Crystal record: Zr3Ni4Bi2Sb2 (I-42m)

The starting structure is a calculated one from the Open Quantum Materials Database.

Method
Structure relaxed by HSE06 in the program VASP. Also run on that structure: mBJ (VASP). Relaxed separately: r2SCAN (VASP) and the machine-learned potential SevenNet-0.

Computing times, on virtual CPUs of a shared AMD EPYC server
Method | k-points | One run
HSE06 (VASP) | 3×3×3 | not given
r2SCAN (VASP) | 6×6×6 | not given
mBJ (VASP) | 6×6×6 | not given
r2SCAN0 (VASP) | 3×3×3 | not given
SevenNet-0 | n/a | under 1 s on 1 CPU
PBEsol+DMFT (w2dynamics) | 6×6×6 | 11 min on 8 CPUs
One run is the wall time to compute the 11-atom cell from scratch, at fixed geometry with those k-points, plus any analysis of its bands, orbitals and charges, which differs between methods. Semilocal runs correct the energies, forces and stresses of HSE06 (VASP) for a coarse k-mesh, and a single run's time leaves them out. DMFT's k-points and times are for primitive cells, which can have fewer atoms, and one run covers its bands and all the iterations of its loop.

The properties listed below are for a state with no moment on Ni. Spin-orbit coupling is left out of the properties listed below, though the crystal holds Bi and Sb. The HSE06 k-mesh is coarse, which can put its gap about 0.05 eV off.

Properties
Band gap (eV): HSE06 gives 0.63, r2SCAN gives 0.56, mBJ gives 0.48
Formation energy (eV/atom): HSE06 gives −0.680, r2SCAN gives −0.604, SevenNet-0 gives −0.538
Volume per atom (Å³): HSE06 gives 20.51, r2SCAN gives 20.79, SevenNet-0 gives 21.23
Bulk modulus (GPa): SevenNet-0 gives 107
Harmonic-mean electron mass (m_e): r2SCAN gives 0.516
Harmonic-mean hole mass (m_e): r2SCAN gives 0.56

In HSE06 the gap is indirect. r2SCAN0 typically makes a semiconductor's gap 0.7 eV too wide. The hybrid r2SCAN0 in the program VASP disagrees on the band gap, giving 1.38 eV. GAM in the program VASP disagrees on the formation energy, giving −0.188 eV/atom. Dynamical mean-field theory (PBEsol+DMFT in w2dynamics; U = 8.5 eV and J = 0.93 eV on Ni d; a static U of 2 eV on Sb p) describes the paramagnet at 600 K. Such results depend on U and J, and a gap is typically 0.6 eV off. The paramagnet is an insulator, whose states are 42% Ni d just below the gap and 28% just above. It has a gap of about 0.4 eV and no large unscreened d moment.

Stability
At 0 K, SevenNet-0 finds no imaginary vibration at the zone centre.

Structure
The crystal is tetragonal (I-42m). Its primitive cell in POSCAR format:
Zr3Ni4Bi2Sb2
1.0
-3.046 3.046 6.0792
3.046 -3.046 6.0792
3.046 3.046 -6.0792
Ni Zr Sb Bi
4 3 2 2
Direct
0.8931 0.3725 0
0.6275 0.6275 0.5206
0.3725 0.8931 0
0.1069 0.1069 0.4794
0 0 0
0.25 0.75 0.5
0.75 0.25 0.5
0.2606 0.2606 0
0.7394 0.7394 0
0 0.5 0.5
0.5 0 0.5